Relaxed structures: LaGdCuO4

The La and Gd atoms of LaGdCuO4 were arranged in different patterns on the sites that they share. All patterns used one cell of 14 atoms with 4 of these sites, and the atoms and the lattice relaxed.

LaGdCuO4 (I4mm), spin-polarized, relaxed in PBEsol:
{"group": "I4mm", "cell": {"a": 3.903, "c": 12.158}, "sites": [["Cu", "2a", 0, 0, 0.0065], ["Gd", "2a", 0, 0, 0.6487], ["La", "2a", 0, 0, 0.3505], ["O", "4b", 0, 0.5, 0.0035], ["O", "4b", 0, 0.5, 0.2436]]}
